Crystal record: Ba3VRhO6 (C2/c)

The starting structure is that of Sr3NiRhO6 (R-3c), with Ni replaced by V, and Sr replaced by Ba.

VASP relaxed the atoms and the lattice in PBE+U, with PBE PAW potentials (O, V_pv, Rh_pv, Ba_sv_GW), a 520 eV cutoff, Gaussian smearing of 0.05 eV, U = 3.25 eV on V d and 3×3×3 k-points along the computed cell's own vectors. r2SCAN was run once at that geometry, with no U, from the same starting spins. The spins are collinear and spin–orbit coupling is left out, so no moment has an orbital part. An atom's moment is the part within a sphere round it, so the atoms' moments needn't add up to the cell's. In a test, such moments on V to Ni lay typically 0.2 to 0.4 μB from measured ordered moments. In a test, a search of spin orders like the one below ended with antiparallel spins for three in four known antiferromagnets, and with parallel ones for seven in eight ferromagnets.

Computing times, on virtual CPUs of a shared Intel Xeon server
Method | k-points | Work | Runs | Total CPU time
PBE+U (VASP) | 3×3×3 | 1 cell of 22 atoms, relaxed | 11 | 7.2 h
r2SCAN (VASP) | 3×3×3 | 1 cell of 22 atoms, fixed geometry | 1 | 1.8 h
A total includes any relaxation, mostly from another method's geometry, and further runs for band edges, spin states, other properties or references, whose cells and meshes can differ.

The PBE+U formation energy is against the pure elements, each relaxed by the same method but with no U on V. It includes the fitted corrections of Wang et al. (2021) that the Materials Project uses: −0.687 eV for each O and −1.700 eV for each V. In a test on known compounds, such values lay typically 0.05 eV per atom from measured enthalpies, and over 0.18 in one case of ten. It doesn't show whether the crystal is stable against other compounds.

The crystal is monoclinic, C2/c (No. 15), with a = 9.573 Å, b = 10.139 Å, c = 7.000 Å, β = 94.7°. These and the sites are of the conventional cell, and the computed one has 22 atoms.

Element | Site | Position | Spin moment in PBE+U (μB) | Spin moment in r2SCAN (μB)
O | 8f | 0.0573, 0.1585, 0.0242 | 0.00 | 0.01
O | 8f | 0.2943, 0.3122, 0.2828 | 0.00 | 0.00
O | 8f | 0.3835, 0.0991, 0.1035 | −0.01 | −0.01
V | 4e | 0, 0.7469, 1/4 | 1.86 | 1.79
Rh | 4c | 1/4, 1/4, 0 | 0.02 | 0.02
Ba | 8f | 0.1814, 0.0652, 0.3830 | 0.00 | 0.00
Ba | 4e | 0, 0.3813, 1/4 | 0.00 | 0.00

Net spin moment of the 22-atom cell: PBE+U gives 4.00 μB, r2SCAN gives 4.00 μB
Formation energy: PBE+U gives −2.567 eV/atom
Volume: PBE+U gives 15.39 Å³ per atom

In PBE+U the state given has parallel spins, and a gap at the computed k-points. Its spins started with sizes of 3 μB on V and 1 μB on Rh. The crystal was first relaxed from a start with parallel spins, and one other pattern of signs was then tried at that geometry. The first state was taken further. The other had antiparallel spins that cancel, and lay 18 meV per atom of V above it. An order that wasn't tried may lie lower. While the symmetry was kept, the lowest of these states had partly filled d levels and no gap. So it was relaxed again with no symmetry, which lets the d orbitals fill otherwise. That lowered it by 47 meV per atom, and gave the structure and values here. The orders weren't compared again. Any distortions of under 0.02 Å were then averaged out. The crystal started in the space group R-3c and ended in C2/c. That change may belong to this one state at 0 K, and need not be seen in a sample.